Relaxed structures from a DFT study of V on Al's site in Al2O3 (R-3c)

They can include metastable forms, forms that only their symmetry keeps from distorting, and reference structures, such as a clean host or a free molecule. Many lattices were held, and may come from another functional.

A supercell with the defect (31 Al, 48 O and 1 V atoms, charge -1, net moment 3 μB), relaxed in r2SCAN:
80
Lattice="-4.7539 -8.2341 0 -9.5079 0 0 -4.7539 -2.7447 -8.6536" pbc="T T T"
Al -14.262 -8.234 -8.411
Al -9.506 -8.223 -8.415
Al -11.877 -4.124 -8.415
Al -7.141 -4.12 -8.415
O -13.381 -9.589 -7.568
O -8.49 -9.475 -7.621
O -15.876 -8.319 -7.568
O -11.154 -8.341 -7.571
O -13.53 -6.793 -7.568
O -8.773 -6.734 -7.575
O -10.955 -5.503 -7.576
O -6.214 -5.489 -7.571
O -13.468 -4.379 -7.62
O -8.796 -4.229 -7.575
O -11.156 -2.636 -7.571
O -6.566 -2.614 -7.621
Al -11.89 -6.867 -6.731
Al -7.124 -6.863 -6.731
Al -9.51 -2.738 -6.731
V -4.754 -2.746 -6.737
Al -16.651 -9.605 -6.258
Al -11.88 -9.617 -6.258
Al -14.255 -5.48 -6.258
Al -9.508 -5.489 -6.254
O -14.989 -9.717 -5.404
O -12.616 -8.124 -5.404
O -7.859 -8.116 -5.401
O -15.181 -6.864 -5.403
O -10.428 -6.856 -5.405
O -12.606 -5.607 -5.401
O -7.864 -5.605 -5.405
O -10.232 -4.01 -5.406
O -8.059 -2.748 -5.401
O -10.297 -9.666 -5.327
O -5.498 -4.086 -5.327
O -12.729 -2.719 -5.327
Al -14.262 -8.235 -4.569
Al -9.512 -8.226 -4.557
Al -11.875 -4.119 -4.557
Al -7.137 -4.125 -4.557
Al -11.888 -6.862 -4.089
Al -7.129 -6.864 -4.089
Al -9.506 -2.742 -4.089
Al -4.754 -2.745 -4.118
O -8.784 -6.967 -3.25
O -11.15 -5.375 -3.25
O -8.59 -4.124 -3.251
O -10.975 -8.216 -3.218
O -6.209 -8.235 -3.244
O -13.535 -6.973 -3.243
O -6.413 -5.396 -3.218
O -3.827 -4.111 -3.238
O -11.135 -2.855 -3.218
O -6.4 -2.864 -3.238
O -8.78 -1.258 -3.243
O -4.035 -1.258 -3.238
Al -9.508 -5.49 -2.401
Al -4.745 -5.486 -2.404
Al -7.132 -1.382 -2.404
Al -2.385 -1.367 -2.404
Al -14.262 -8.234 -1.909
Al -9.521 -8.235 -1.929
Al -11.88 -4.105 -1.929
Al -7.123 -4.128 -1.929
O -12.613 -8.35 -1.075
O -7.88 -8.345 -1.116
O -5.48 -6.75 -1.076
O -10.241 -6.748 -1.086
O -12.794 -5.472 -1.115
O -8.053 -5.495 -1.086
O -10.23 -4.228 -1.086
O -5.477 -4.23 -1.079
O -7.85 -2.653 -1.116
O -3.108 -2.631 -1.08
O -10.431 -1.371 -1.076
O -5.677 -1.376 -1.079
Al -7.149 -6.875 -0.24
Al -11.888 -6.84 -0.24
Al -9.488 -2.754 -0.24
Al -4.754 -2.745 -0.236

A supercell with the defect (63 Al, 96 O and 1 V atoms, charge -1, net moment 3 μB), relaxed in r2SCAN:
160
Lattice="9.5079 -5.4894 -4.3268 0 10.9788 -4.3268 9.5079 5.4894 4.3268" pbc="T T T"
V 9.508 5.489 -6.736
Al 9.513 2.756 -6.257
Al 7.138 6.852 -6.257
Al 11.872 6.86 -6.257
O 8.78 -1.478 -5.412
O 8.585 1.365 -5.41
O 11.166 2.628 -5.405
O 6.201 5.483 -5.405
O 13.541 6.752 -5.41
O 6.398 8.351 -5.41
O 11.156 8.356 -5.405
O 8.764 4.15 -5.322
O 11.039 5.515 -5.322
O 8.719 6.803 -5.322
Al 9.51 0.005 -4.571
Al 7.124 4.108 -4.554
Al 11.896 4.116 -4.554
Al 4.757 8.229 -4.571
Al 9.503 8.244 -4.554
Al 14.256 8.234 -4.571
Al 9.508 -2.733 -4.089
Al 7.132 1.37 -4.085
Al 11.884 1.375 -4.093
Al 4.756 5.489 -4.093
Al 9.508 5.489 -4.111
Al 14.263 5.491 -4.085
Al 2.387 9.6 -4.089
Al 7.129 9.607 -4.085
Al 11.883 9.605 -4.093
Al 16.628 9.601 -4.089
O 10.531 -3.982 -3.294
O 10.236 -1.239 -3.252
O 12.805 0.003 -3.25
O 3.107 5.377 -3.25
O 3.317 8.222 -3.252
O 0.794 9.339 -3.294
O 14.97 9.484 -3.252
O 12.611 11.088 -3.25
O 17.199 11.111 -3.294
O 7.857 -2.848 -3.245
O 5.48 -1.254 -3.247
O 8.049 0 -3.243
O 5.48 1.261 -3.245
O 10.234 1.271 -3.247
O 7.843 2.839 -3.216
O 12.616 2.853 -3.244
O 5.671 4.116 -3.244
O 10.435 4.12 -3.226
O 15.183 4.115 -3.245
O 7.858 5.371 -3.226
O 12.635 5.373 -3.216
O 5.491 6.97 -3.247
O 10.23 6.978 -3.226
O 14.991 6.97 -3.243
O 12.798 8.228 -3.247
O 17.553 8.229 -3.245
O 8.045 8.256 -3.216
O 5.483 9.498 -3.243
O 10.236 9.499 -3.244
O 3.113 11.087 -3.245
O 7.86 11.092 -3.245
Al 7.13 -1.376 -2.401
Al 11.885 -1.378 -2.411
Al 4.753 2.745 -2.404
Al 14.261 2.744 -2.404
Al 9.506 2.751 -2.405
Al 2.371 6.864 -2.411
Al 7.137 6.86 -2.405
Al 11.88 6.857 -2.405
Al 16.643 6.863 -2.401
Al 4.751 10.982 -2.401
Al 9.508 10.979 -2.404
Al 14.266 10.982 -2.411
Al 4.752 0 -1.924
Al 9.508 0.004 -1.927
Al 14.252 0 -1.936
Al 2.382 4.125 -1.936
Al 7.134 4.118 -1.92
Al 11.882 4.119 -1.92
Al 16.639 4.115 -1.924
Al 4.757 8.232 -1.927
Al 9.507 8.231 -1.92
Al 14.258 8.232 -1.927
Al 11.889 12.343 -1.936
Al 7.132 12.353 -1.924
O 3.837 -1.376 -1.085
O 8.586 -1.36 -1.076
O 13.339 -1.368 -1.082
O 1.653 -0.112 -1.079
O 6.4 -0.107 -1.081
O 11.156 -0.107 -1.087
O 15.888 -0.112 -1.118
O 4.029 1.486 -1.086
O 8.781 1.484 -1.079
O 13.526 1.486 -1.094
O 18.286 1.488 -1.079
O 6.211 2.745 -1.077
O 10.963 2.745 -1.079
O 15.714 2.746 -1.086
O 1.466 2.764 -1.118
O 4.031 4.011 -1.094
O 8.779 4.006 -1.072
O 13.532 4.007 -1.077
O 1.654 5.6 -1.082
O 6.404 5.601 -1.079
O 11.157 5.6 -1.072
O 15.908 5.597 -1.081
O 3.837 6.859 -1.087
O 8.587 6.862 -1.072
O 13.34 6.863 -1.079
O 6.402 8.122 -1.079
O 11.156 8.122 -1.079
O 15.9 8.116 -1.076
O 4.037 9.712 -1.076
O 8.779 9.716 -1.077
O 13.529 9.715 -1.087
O 6.214 10.979 -1.081
O 10.966 10.971 -1.094
O 8.781 12.236 -1.086
O 13.53 12.236 -1.082
O 6.398 13.833 -1.085
O 11.168 13.816 -1.118
O 8.583 15.092 -1.079
Al 2.379 1.397 -0.241
Al 7.133 1.371 -0.239
Al 11.884 1.372 -0.246
Al 16.616 1.361 -0.241
Al 4.754 5.49 -0.246
Al 9.508 5.489 -0.229
Al 14.261 5.492 -0.239
Al 7.128 9.605 -0.239
Al 11.885 9.605 -0.246
Al 9.528 13.71 -0.241
Al 4.768 2.749 0.238
Al 9.508 2.745 0.241
Al 14.251 2.755 0.238
Al 7.131 6.861 0.241
Al 11.884 6.862 0.241
Al 9.504 10.964 0.238
O 5.682 1.37 1.08
O 10.425 1.366 1.072
O 15.133 1.403 1.085
O 7.859 2.636 1.083
O 12.605 2.636 1.069
O 3.156 2.66 1.085
O 5.488 4.233 1.068
O 10.233 4.228 1.084
O 8.053 5.492 1.084
O 12.803 5.488 1.083
O 10.238 6.748 1.084
O 5.478 6.756 1.072
O 7.861 8.344 1.083
O 12.62 8.345 1.072
O 10.43 9.599 1.068
O 7.853 10.863 1.08
O 10.233 12.404 1.085
Al 7.128 4.124 1.925
Al 11.88 4.111 1.925
Al 9.515 8.233 1.925
Al 9.508 5.489 2.423

A supercell with the defect (31 Al, 48 O and 1 V atoms, charge -1, net moment 3 μB), relaxed in HSE06:
80
Lattice="-4.7509 -8.2288 0 -9.5018 0 0 -4.7509 -2.7429 -8.6486" pbc="T T T"
Al -14.253 -8.229 -8.406
Al -9.499 -8.218 -8.411
Al -11.87 -4.122 -8.411
Al -7.138 -4.117 -8.411
O -13.372 -9.583 -7.565
O -8.485 -9.47 -7.619
O -15.866 -8.314 -7.564
O -11.147 -8.336 -7.568
O -13.522 -6.788 -7.565
O -8.768 -6.729 -7.572
O -10.948 -5.5 -7.573
O -6.21 -5.485 -7.568
O -13.461 -4.374 -7.618
O -8.791 -4.226 -7.572
O -11.15 -2.634 -7.568
O -6.56 -2.611 -7.619
Al -11.882 -6.863 -6.729
Al -7.119 -6.859 -6.729
Al -9.505 -2.736 -6.729
V -4.751 -2.744 -6.733
Al -16.64 -9.599 -6.255
Al -11.874 -9.611 -6.255
Al -14.246 -5.477 -6.255
Al -9.502 -5.486 -6.251
O -14.979 -9.711 -5.402
O -12.608 -8.119 -5.402
O -7.855 -8.111 -5.4
O -15.172 -6.86 -5.402
O -10.422 -6.851 -5.403
O -12.598 -5.603 -5.399
O -7.859 -5.601 -5.403
O -10.225 -4.008 -5.404
O -8.054 -2.747 -5.399
O -10.289 -9.661 -5.326
O -5.494 -4.082 -5.326
O -12.723 -2.718 -5.326
Al -14.253 -8.229 -4.569
Al -9.507 -8.221 -4.557
Al -11.868 -4.115 -4.557
Al -7.132 -4.123 -4.557
Al -11.881 -6.857 -4.087
Al -7.126 -6.86 -4.087
Al -9.5 -2.74 -4.087
Al -4.751 -2.743 -4.114
O -11.143 -5.371 -3.25
O -8.584 -4.122 -3.251
O -10.969 -8.211 -3.218
O -6.205 -8.23 -3.243
O -13.527 -6.968 -3.243
O -8.78 -6.963 -3.25
O -6.409 -5.392 -3.218
O -3.824 -4.108 -3.238
O -11.128 -2.853 -3.217
O -6.396 -2.863 -3.237
O -8.775 -1.257 -3.243
O -4.033 -1.256 -3.238
Al -9.502 -5.486 -2.402
Al -4.742 -5.482 -2.405
Al -7.128 -1.382 -2.405
Al -2.384 -1.365 -2.405
Al -14.253 -8.229 -1.909
Al -9.516 -8.23 -1.928
Al -11.872 -4.102 -1.928
Al -7.119 -4.125 -1.928
O -12.605 -8.345 -1.077
O -7.875 -8.34 -1.117
O -10.235 -6.743 -1.087
O -5.476 -6.746 -1.078
O -12.786 -5.468 -1.117
O -8.048 -5.493 -1.087
O -10.223 -4.225 -1.087
O -5.474 -4.227 -1.08
O -7.845 -2.652 -1.118
O -3.106 -2.629 -1.08
O -10.425 -1.37 -1.077
O -5.674 -1.376 -1.08
Al -7.144 -6.871 -0.243
Al -11.881 -6.836 -0.242
Al -9.482 -2.751 -0.242
Al -4.751 -2.743 -0.238

A supercell with the defect (31 Al, 48 O and 1 V atoms, charge -1, net moment 3 μB), relaxed in PBEsol:
80
Lattice="-4.7727 -8.2666 0 -9.5455 0 0 -4.7727 -2.7555 -8.6721" pbc="T T T"
Al -14.319 -8.267 -8.428
Al -9.544 -8.259 -8.43
Al -11.927 -4.138 -8.43
Al -7.166 -4.135 -8.429
O -13.428 -9.627 -7.587
O -8.53 -9.525 -7.633
O -15.943 -8.356 -7.586
O -11.201 -8.373 -7.59
O -13.586 -6.813 -7.587
O -8.81 -6.76 -7.593
O -10.998 -5.523 -7.593
O -6.238 -5.513 -7.59
O -13.53 -4.384 -7.633
O -8.83 -4.247 -7.592
O -11.199 -2.643 -7.59
O -6.578 -2.622 -7.634
Al -11.938 -6.893 -6.75
Al -7.152 -6.892 -6.75
V -4.773 -2.756 -6.743
Al -9.547 -2.748 -6.75
Al -11.922 -9.656 -6.272
Al -16.721 -9.647 -6.272
Al -14.313 -5.496 -6.272
Al -9.546 -5.511 -6.266
O -15.049 -9.758 -5.418
O -12.664 -8.156 -5.418
O -7.889 -8.148 -5.415
O -15.243 -6.89 -5.417
O -10.472 -6.882 -5.418
O -12.657 -5.631 -5.414
O -7.895 -5.629 -5.418
O -10.271 -4.025 -5.419
O -8.092 -2.758 -5.414
O -10.33 -9.708 -5.345
O -5.52 -4.094 -5.345
O -12.787 -2.734 -5.345
Al -14.319 -8.267 -4.584
Al -9.548 -8.257 -4.572
Al -11.923 -4.137 -4.572
Al -7.167 -4.14 -4.572
Al -11.936 -6.89 -4.096
Al -7.157 -6.891 -4.096
Al -9.545 -2.752 -4.096
Al -4.773 -2.755 -4.126
O -6.232 -8.267 -3.252
O -13.59 -7.002 -3.251
O -8.819 -6.996 -3.258
O -11.196 -5.395 -3.259
O -8.622 -4.139 -3.259
O -8.816 -1.261 -3.252
O -11.016 -8.25 -3.229
O -6.44 -5.413 -3.229
O -3.841 -4.127 -3.248
O -11.182 -2.868 -3.228
O -6.426 -2.876 -3.247
O -4.051 -1.261 -3.248
Al -9.546 -5.511 -2.411
Al -4.765 -5.507 -2.414
Al -7.16 -1.387 -2.414
Al -2.394 -1.373 -2.414
Al -14.319 -8.267 -1.91
Al -9.558 -8.268 -1.93
Al -11.928 -4.122 -1.93
Al -7.152 -4.143 -1.931
O -12.661 -8.385 -1.08
O -7.908 -8.38 -1.117
O -10.281 -6.773 -1.09
O -5.502 -6.774 -1.081
O -12.848 -5.495 -1.116
O -8.087 -5.517 -1.09
O -10.27 -4.247 -1.09
O -5.499 -4.248 -1.083
O -7.882 -2.66 -1.117
O -3.12 -2.64 -1.084
O -10.475 -1.378 -1.08
O -5.701 -1.382 -1.083
Al -11.935 -6.869 -0.244
Al -7.175 -6.901 -0.245
Al -9.527 -2.763 -0.244
Al -4.773 -2.756 -0.241
